Relaxed structures: Sr3CaIrO6

In Sr3CaIrO6, one O atom in 24 was replaced by N or F. All runs used one cell of 44 atoms, in which the atoms and the lattice relaxed.

Sr3CaIrO6 (R-3c), spin-polarized, relaxed in r2SCAN:
{"group": "R-3c", "cell": {"a": 9.738, "c": 11.448}, "sites": [["Ca", "6a", 0, 0, 0.25], ["Ir", "6b", 0, 0, 0], ["O", "36f", 0.0238, 0.1799, 0.8948], ["Sr", "18e", 0, 0.3638, 0.75]]}

Sr3CaIrO6 (R-3c), spin-polarized, relaxed in PBEsol:
{"group": "R-3c", "cell": {"a": 9.653, "c": 11.4}, "sites": [["Ca", "6a", 0, 0, 0.25], ["Ir", "6b", 0, 0, 0], ["O", "36f", 0.0233, 0.1801, 0.8945], ["Sr", "18e", 0, 0.3636, 0.75]]}

Sr3CaIrO6 (R-3c), spin-polarized, relaxed in r2SCAN+D3(BJ)-ATM:
{"group": "R-3c", "cell": {"a": 9.706, "c": 11.423}, "sites": [["Ca", "6a", 0, 0, 0.25], ["Ir", "6b", 0, 0, 0], ["O", "36f", 0.0239, 0.1802, 0.8946], ["Sr", "18e", 0, 0.3641, 0.75]]}

N substituting for O in Sr3CaIrO6 (R-3c), 1 in 24, spin-polarized, relaxed in r2SCAN:
44
Lattice="4.8747 2.7915 -7.6497 -4.878 2.8093 -7.6454 -0.0137 5.6467 7.6644" pbc="T T T"
Ca 0.03 5.561 -12.472
O -0.991 4.298 -10.782
O 1.637 5.405 -10.787
N -0.635 7.076 -10.702
Ir -0.037 5.7 -9.605
O 0.633 4.136 -8.36
O -1.653 5.836 -8.321
O 0.994 6.949 -8.328
Sr 1.736 2.557 -6.7
Sr -3.544 5.6 -6.674
Ca 0.006 5.621 -6.684
Sr 1.78 8.708 -6.692
O 3.882 4.091 -6.461
O -3.217 3.021 -6.435
O -0.655 9.728 -6.435
O 1.001 4.283 -5.048
O -1.616 5.428 -5.008
O 0.64 7.137 -5.007
Sr -1.328 2.816 -4.791
Sr 3.08 5.875 -4.795
Sr -1.797 8.183 -4.742
Ir 0.006 5.624 -3.813
Sr 1.747 3.03 -2.867
Sr -3.058 5.402 -2.841
Sr 1.293 8.456 -2.839
O -0.638 4.115 -2.617
O 1.622 5.809 -2.612
O -1 6.965 -2.576
O 0.62 1.504 -1.212
O -3.905 7.153 -1.177
O 3.193 8.23 -1.212
Sr -1.803 2.546 -0.965
Ca -0.017 5.642 -0.941
Sr 3.514 5.649 -0.896
Sr -1.759 8.724 -0.933
Ir 4.855 8.439 0.005
O -0.988 4.312 0.716
O 1.613 5.419 0.743
O -0.659 7.159 0.701
Ir -0.012 5.62 1.928
O -1.646 5.83 3.111
O 0.964 6.926 3.133
O 0.644 4.088 3.153
Ca -0.038 5.607 4.792

N substituting for O in Sr3CaIrO6 (R-3c), 1 in 24, spin-polarized, relaxed in PBEsol (doubtful):
44
Lattice="4.8467 2.7836 -7.6153 -4.8167 2.7678 -7.602 -0.0013 5.5902 7.6229" pbc="T T T"
Ca 0.046 5.508 -12.405
O -0.947 4.24 -10.717
O 1.645 5.349 -10.725
N -0.605 7.015 -10.645
Ir -0.012 5.639 -9.555
O 0.648 4.096 -8.329
O -1.611 5.767 -8.286
O 1.002 6.88 -8.293
Sr 1.764 2.538 -6.656
Sr 1.786 8.611 -6.657
Sr -3.499 5.555 -6.643
Ca 0.017 5.573 -6.647
O -3.181 2.962 -6.407
O 3.866 4.092 -6.412
O -0.621 9.627 -6.391
O 1.001 4.253 -5.009
O -1.603 5.379 -4.994
O 0.672 7.077 -5.005
Sr -1.308 2.778 -4.752
Sr 3.078 5.838 -4.774
Sr -1.735 8.099 -4.735
Ir 0.03 5.567 -3.796
Sr 1.727 3.014 -2.846
Sr -3.014 5.337 -2.829
Sr 1.33 8.366 -2.842
O -0.634 4.063 -2.588
O 1.654 5.752 -2.597
O -0.957 6.884 -2.585
O 0.644 1.499 -1.211
O -3.831 7.049 -1.188
O 3.209 8.18 -1.194
Sr -1.758 2.528 -0.952
Ca 0.016 5.572 -0.942
Sr 3.505 5.607 -0.896
Sr -1.736 8.624 -0.936
O -0.974 4.269 0.701
O 1.632 5.389 0.72
O -0.626 7.088 0.71
Ir 0.004 5.578 1.915
O 0.649 4.07 3.115
O -1.625 5.774 3.114
O 0.981 6.886 3.122
Ca -0.009 5.572 4.769
Ir -0.002 5.588 7.618

N substituting for O in Sr3CaIrO6 (R-3c), 1 in 24, spin-polarized, relaxed in r2SCAN+D3(BJ)-ATM:
44
Lattice="4.8586 2.7821 -7.6317 -4.8624 2.7991 -7.6279 -0.0128 5.6283 7.647" pbc="T T T"
Ca 0.029 5.542 -12.442
O -0.99 4.28 -10.758
O 1.635 5.387 -10.763
N -0.634 7.055 -10.68
Ir -0.037 5.68 -9.582
O 0.632 4.119 -8.339
O -1.651 5.815 -8.301
O 0.991 6.928 -8.307
Sr 1.732 2.545 -6.684
Sr -3.535 5.582 -6.658
Ca 0.005 5.602 -6.668
Sr 1.776 8.679 -6.676
O -3.204 3.009 -6.419
O 3.867 4.08 -6.443
O -0.654 9.692 -6.418
O 0.998 4.267 -5.036
O -1.615 5.408 -4.999
O 0.639 7.116 -4.997
Sr -1.321 2.805 -4.779
Sr 3.07 5.857 -4.783
Sr -1.792 8.153 -4.731
Ir 0.007 5.605 -3.804
Sr 1.743 3.023 -2.86
Sr -3.048 5.381 -2.834
Sr 1.288 8.428 -2.833
O -0.637 4.099 -2.609
O 1.622 5.791 -2.603
O -0.997 6.943 -2.57
O 0.619 1.502 -1.21
O -3.889 7.126 -1.177
O 3.182 8.203 -1.209
Sr -1.798 2.537 -0.962
Ca -0.015 5.623 -0.938
Sr 3.506 5.629 -0.895
Sr -1.755 8.696 -0.931
O -0.987 4.294 0.712
O 1.613 5.401 0.74
O -0.657 7.138 0.698
Ir -0.012 5.602 1.923
O 0.643 4.072 3.147
O -1.645 5.811 3.107
O 0.963 6.907 3.128
Ca -0.037 5.589 4.781
Ir -0.018 5.629 7.638

F substituting for O in Sr3CaIrO6 (R-3c), 1 in 24, spin-polarized, relaxed in r2SCAN:
44
Lattice="4.8846 2.7627 -7.6535 -4.8668 2.7944 -7.6307 -0.0363 5.6355 7.6707" pbc="T T T"
Ca 0.029 5.552 -12.445
O -1.02 4.292 -10.813
O 1.653 5.407 -10.79
F -0.65 7.177 -10.83
Ir 0.01 5.561 -9.527
O 0.647 4.068 -8.339
O -1.661 5.772 -8.313
O 1.011 6.893 -8.29
Sr 1.781 2.525 -6.677
Sr -3.552 5.596 -6.662
Ca -0.017 5.568 -6.678
Sr 1.767 8.657 -6.694
O -3.229 2.993 -6.441
O 3.886 4.106 -6.4
O -0.637 9.686 -6.409
O 0.992 4.24 -5.039
O -1.63 5.397 -4.978
O 0.633 7.088 -5.005
Sr 3.023 5.904 -4.855
Sr -1.332 2.781 -4.772
Sr -1.785 8.141 -4.731
Ir 0.01 5.583 -3.799
Sr 1.739 3.002 -2.855
Sr -3.033 5.376 -2.803
Sr 1.289 8.428 -2.845
O -0.63 4.092 -2.593
O 1.666 5.754 -2.62
O -0.982 6.931 -2.556
O 0.607 1.501 -1.208
O -3.907 7.099 -1.203
O 3.2 8.188 -1.172
Sr -1.814 2.554 -0.942
Ca 0.03 5.626 -0.93
Sr 3.545 5.594 -0.879
Sr -1.793 8.681 -0.94
Ir -0.003 0.008 -0.004
O -0.993 4.325 0.714
O 1.652 5.41 0.725
O -0.657 7.122 0.733
Ir -0.022 5.606 1.936
O 0.598 4.07 3.148
O -1.696 5.815 3.147
O 0.945 6.891 3.144
Ca -0.068 5.584 4.8

F substituting for O in Sr3CaIrO6 (R-3c), 1 in 24, spin-polarized, relaxed in PBEsol:
44
Lattice="4.8325 2.7803 -7.609 -4.8328 2.7692 -7.6133 0.0098 5.5728 7.6198" pbc="T T T"
Ca 0.022 5.513 -12.405
F -0.627 7.133 -10.793
O -1.001 4.274 -10.742
O 1.626 5.385 -10.73
Ir 0.011 5.535 -9.493
O 0.632 4.062 -8.31
O -1.633 5.746 -8.303
O 0.987 6.864 -8.296
Ir 4.829 2.78 -7.608
Sr 1.772 8.607 -6.673
Sr 1.756 2.528 -6.643
Sr -3.516 5.549 -6.648
Ca -0.016 5.562 -6.648
O -3.196 2.958 -6.41
O 3.852 4.09 -6.371
O -0.634 9.605 -6.387
O 0.989 4.24 -5.018
O -1.624 5.377 -4.995
O 0.665 7.063 -5.011
Sr -1.316 2.777 -4.762
Sr 3.015 5.881 -4.836
Sr -1.753 8.082 -4.737
Ir 0.023 5.556 -3.798
Sr 1.702 3.002 -2.837
Sr -2.986 5.331 -2.828
Sr 1.324 8.339 -2.846
O -0.639 4.057 -2.587
O 1.686 5.715 -2.6
O -0.951 6.879 -2.576
O 0.634 1.503 -1.208
O -3.848 7.026 -1.211
O 3.197 8.151 -1.186
Sr -1.758 2.521 -0.952
Ca 0.038 5.566 -0.944
Sr 3.516 5.588 -0.882
Sr -1.753 8.602 -0.945
O -0.977 4.264 0.681
O 1.647 5.369 0.72
O -0.617 7.074 0.703
Ir 0.006 5.559 1.913
O 0.614 4.028 3.132
O -1.634 5.758 3.104
O 0.984 6.861 3.131
Ca -0.014 5.551 4.768

F substituting for O in Sr3CaIrO6 (R-3c), 1 in 24, spin-polarized, relaxed in r2SCAN+D3(BJ)-ATM:
44
Lattice="4.8721 2.7558 -7.6386 -4.8523 2.7852 -7.6154 -0.0353 5.6168 7.6547" pbc="T T T"
Ca 0.034 5.534 -12.422
O -1.016 4.278 -10.791
O 1.651 5.392 -10.766
F -0.645 7.157 -10.811
Ir 0.012 5.543 -9.509
O 0.648 4.053 -8.322
O -1.654 5.755 -8.299
O 1.01 6.872 -8.275
Sr 1.783 2.516 -6.664
Ca -0.016 5.551 -6.662
Sr 1.769 8.63 -6.678
Sr -3.543 5.582 -6.65
O -3.215 2.983 -6.428
O 3.878 4.097 -6.384
O -0.633 9.651 -6.394
O 0.996 4.227 -5.031
O -1.631 5.383 -4.973
O 0.632 7.07 -4.998
Sr -1.321 2.776 -4.761
Sr 3.017 5.885 -4.847
Sr -1.783 8.113 -4.724
Ir 0.011 5.566 -3.793
Sr 1.737 2.997 -2.85
Sr -3.027 5.358 -2.799
Sr 1.283 8.393 -2.841
O -0.629 4.074 -2.587
O 1.668 5.734 -2.613
O -0.985 6.909 -2.55
O 0.609 1.502 -1.206
O -3.894 7.073 -1.203
O 3.192 8.164 -1.17
Sr -1.807 2.543 -0.939
Ca 0.033 5.606 -0.932
Sr 3.538 5.575 -0.88
Sr -1.791 8.653 -0.938
Ir -0.002 0.007 -0.003
O -0.991 4.307 0.708
O 1.651 5.394 0.718
O -0.651 7.102 0.73
Ir -0.022 5.59 1.932
O 0.591 4.055 3.142
O -1.695 5.797 3.144
O 0.944 6.875 3.142
Ca -0.069 5.57 4.792

F substituting for O in Sr3CaIrO6 (R-3c), 1 in 24, spin-polarized, relaxed in HISS:
44
Lattice="4.8807 2.7572 -7.6256 -4.8452 2.7742 -7.5969 -0.0324 5.6204 7.6438" pbc="T T T"
Ca 0.052 5.519 -12.387
O -1.005 4.273 -10.774
O 1.666 5.384 -10.751
F -0.616 7.146 -10.776
Ir 0.024 5.54 -9.491
O 0.651 4.048 -8.306
O -1.648 5.756 -8.278
O 1.02 6.87 -8.256
Ca -0.01 5.549 -6.66
Sr 1.78 8.614 -6.667
Sr 1.782 2.53 -6.65
Sr -3.526 5.577 -6.636
O -3.229 2.976 -6.433
O 3.89 4.079 -6.385
O -0.598 9.66 -6.395
O 0.998 4.24 -5.006
O 0.633 7.05 -4.971
O -1.598 5.379 -4.94
Sr 3.024 5.875 -4.842
Sr -1.326 2.765 -4.746
Sr -1.762 8.123 -4.708
Ir 0.023 5.565 -3.782
Sr 1.739 2.973 -2.837
Sr -3.016 5.352 -2.782
Sr 1.302 8.412 -2.829
O -0.607 4.089 -2.591
O 1.657 5.732 -2.623
O -0.963 6.893 -2.552
O 0.589 1.483 -1.192
O -3.886 7.083 -1.185
O 3.224 8.163 -1.148
Sr -1.816 2.556 -0.94
Ca 0.043 5.604 -0.926
Sr 3.537 5.566 -0.867
Sr -1.761 8.654 -0.935
Ir -0.002 0.005 -0.005
O -0.972 4.319 0.721
O 1.645 5.407 0.733
O -0.639 7.079 0.753
Ir -0.016 5.589 1.933
O 0.589 4.075 3.119
O -1.676 5.782 3.131
O 0.936 6.86 3.132
Ca -0.068 5.566 4.787
